Relaxed structures: PtSn2

Biaxial strain was applied to PtSn2 in the (111) plane. Positive strain is tensile. The atoms and the rest of the lattice relaxed, so that the only stress is the imposed one.

PtSn2 (Fm-3m), -1% biaxial strain in the (111) plane, relaxed in r2SCAN (our DFT code):
{"group": "R-3m", "cell": {"a": 4.539, "c": 11.385}, "sites": [["Pt", "3a", 0, 0, 0], ["Sn", "6c", 0, 0, 0.2484]]}

PtSn2 (Fm-3m), -1% biaxial strain in the (111) plane, relaxed in PBEsol (our DFT code):
{"group": "R-3m", "cell": {"a": 4.521, "c": 11.327}, "sites": [["Pt", "3a", 0, 0, 0], ["Sn", "6c", 0, 0, 0.2486]]}

PtSn2 (Fm-3m), -1% biaxial strain in the (111) plane, relaxed in OFR2 (VASP):
{"group": "R-3m", "cell": {"a": 4.518, "c": 11.328}, "sites": [["Pt", "3a", 0, 0, 0], ["Sn", "6c", 0, 0, 0.2485]]}

PtSn2 (Fm-3m), -1% biaxial strain in the (111) plane, relaxed in r2SCAN+SOC (our DFT code):
{"group": "R-3m", "cell": {"a": 4.532, "c": 11.359}, "sites": [["Pt", "3a", 0, 0, 0], ["Sn", "6c", 0, 0, 0.2486]]}

PtSn2 (Fm-3m), -1% biaxial strain in the (111) plane, relaxed in HSE06 (our DFT code):
{"group": "R-3m", "cell": {"a": 4.528, "c": 11.328}, "sites": [["Pt", "3a", 0, 0, 0], ["Sn", "6c", 0, 0, 0.2489]]}

PtSn2 (Fm-3m), -1% biaxial strain in the (111) plane, relaxed in optB88-vdW (CP2K):
{"group": "R-3m", "cell": {"a": 4.642, "c": 11.627}, "sites": [["Pt", "3a", 0, 0, 0], ["Sn", "6c", 0, 0, 0.2489]]}

PtSn2 (Fm-3m), +1% biaxial strain in the (111) plane, relaxed in r2SCAN (our DFT code):
{"group": "R-3m", "cell": {"a": 4.631, "c": 11.103}, "sites": [["Pt", "3a", 0, 0, 0], ["Sn", "6c", 0, 0, 0.2512]]}

PtSn2 (Fm-3m), +1% biaxial strain in the (111) plane, relaxed in PBEsol (our DFT code):
{"group": "R-3m", "cell": {"a": 4.612, "c": 11.06}, "sites": [["Pt", "3a", 0, 0, 0], ["Sn", "6c", 0, 0, 0.2512]]}

PtSn2 (Fm-3m), +1% biaxial strain in the (111) plane, relaxed in OFR2 (VASP):
{"group": "R-3m", "cell": {"a": 4.609, "c": 11.047}, "sites": [["Pt", "3a", 0, 0, 0], ["Sn", "6c", 0, 0, 0.2512]]}

PtSn2 (Fm-3m), +1% biaxial strain in the (111) plane, relaxed in r2SCAN+SOC (our DFT code):
{"group": "R-3m", "cell": {"a": 4.624, "c": 11.084}, "sites": [["Pt", "3a", 0, 0, 0], ["Sn", "6c", 0, 0, 0.2513]]}

PtSn2 (Fm-3m), +1% biaxial strain in the (111) plane, relaxed in HSE06 (our DFT code):
{"group": "R-3m", "cell": {"a": 4.619, "c": 11.085}, "sites": [["Pt", "3a", 0, 0, 0], ["Sn", "6c", 0, 0, 0.251]]}

PtSn2 (Fm-3m), +1% biaxial strain in the (111) plane, relaxed in optB88-vdW (CP2K):
{"group": "R-3m", "cell": {"a": 4.735, "c": 11.349}, "sites": [["Pt", "3a", 0, 0, 0], ["Sn", "6c", 0, 0, 0.2513]]}

PtSn2 (Fm-3m), +2% biaxial strain in the (111) plane, relaxed in r2SCAN (our DFT code):
{"group": "R-3m", "cell": {"a": 4.677, "c": 10.989}, "sites": [["Pt", "3a", 0, 0, 0], ["Sn", "6c", 0, 0, 0.2524]]}

PtSn2 (Fm-3m), +2% biaxial strain in the (111) plane, relaxed in PBEsol (our DFT code):
{"group": "R-3m", "cell": {"a": 4.658, "c": 10.943}, "sites": [["Pt", "3a", 0, 0, 0], ["Sn", "6c", 0, 0, 0.2524]]}

PtSn2 (Fm-3m), +2% biaxial strain in the (111) plane, relaxed in optB86b-vdW (VASP):
{"group": "R-3m", "cell": {"a": 4.694, "c": 11.022}, "sites": [["Pt", "3a", 0, 0, 0], ["Sn", "6c", 0, 0, 0.2526]]}

PtSn2 (Fm-3m), +2% biaxial strain in the (111) plane, relaxed in OFR2 (VASP):
{"group": "R-3m", "cell": {"a": 4.655, "c": 10.923}, "sites": [["Pt", "3a", 0, 0, 0], ["Sn", "6c", 0, 0, 0.2526]]}

PtSn2 (Fm-3m), +2% biaxial strain in the (111) plane, relaxed in r2SCAN+SOC (our DFT code):
{"group": "R-3m", "cell": {"a": 4.67, "c": 10.962}, "sites": [["Pt", "3a", 0, 0, 0], ["Sn", "6c", 0, 0, 0.2526]]}

PtSn2 (Fm-3m), +2% biaxial strain in the (111) plane, relaxed in HSE06 (our DFT code):
{"group": "R-3m", "cell": {"a": 4.665, "c": 10.977}, "sites": [["Pt", "3a", 0, 0, 0], ["Sn", "6c", 0, 0, 0.2521]]}

PtSn2 (Fm-3m), +2% biaxial strain in the (111) plane, relaxed in optB88-vdW (CP2K):
{"group": "R-3m", "cell": {"a": 4.782, "c": 11.216}, "sites": [["Pt", "3a", 0, 0, 0], ["Sn", "6c", 0, 0, 0.2527]]}

PtSn2 (Fm-3m), +2% biaxial strain in the (111) plane, other dimensions held, relaxed in r2SCAN (our DFT code):
{"group": "R-3m", "cell": {"a": 4.677, "c": 11.231}, "sites": [["Pt", "3a", 0, 0, 0], ["Sn", "6c", 0, 0, 0.251]]}

PtSn2 (Fm-3m), +2% biaxial strain in the (111) plane, other dimensions held, relaxed in PBEsol (our DFT code):
{"group": "R-3m", "cell": {"a": 4.658, "c": 11.185}, "sites": [["Pt", "3a", 0, 0, 0], ["Sn", "6c", 0, 0, 0.251]]}

PtSn2 (Fm-3m), +2% biaxial strain in the (111) plane, other dimensions held, relaxed in OFR2 (VASP):
{"group": "R-3m", "cell": {"a": 4.655, "c": 11.179}, "sites": [["Pt", "3a", 0, 0, 0], ["Sn", "6c", 0, 0, 0.251]]}

PtSn2 (Fm-3m), +2% biaxial strain in the (111) plane, other dimensions held, relaxed in r2SCAN+SOC (our DFT code):
{"group": "R-3m", "cell": {"a": 4.67, "c": 11.214}, "sites": [["Pt", "3a", 0, 0, 0], ["Sn", "6c", 0, 0, 0.251]]}

PtSn2 (Fm-3m), +2% biaxial strain in the (111) plane, other dimensions held, relaxed in HSE06 (our DFT code):
{"group": "R-3m", "cell": {"a": 4.665, "c": 11.202}, "sites": [["Pt", "3a", 0, 0, 0], ["Sn", "6c", 0, 0, 0.2509]]}

PtSn2 (Fm-3m), +2% biaxial strain in the (111) plane, other dimensions held, relaxed in optB88-vdW (CP2K):
{"group": "R-3m", "cell": {"a": 4.782, "c": 11.484}, "sites": [["Pt", "3a", 0, 0, 0], ["Sn", "6c", 0, 0, 0.2511]]}
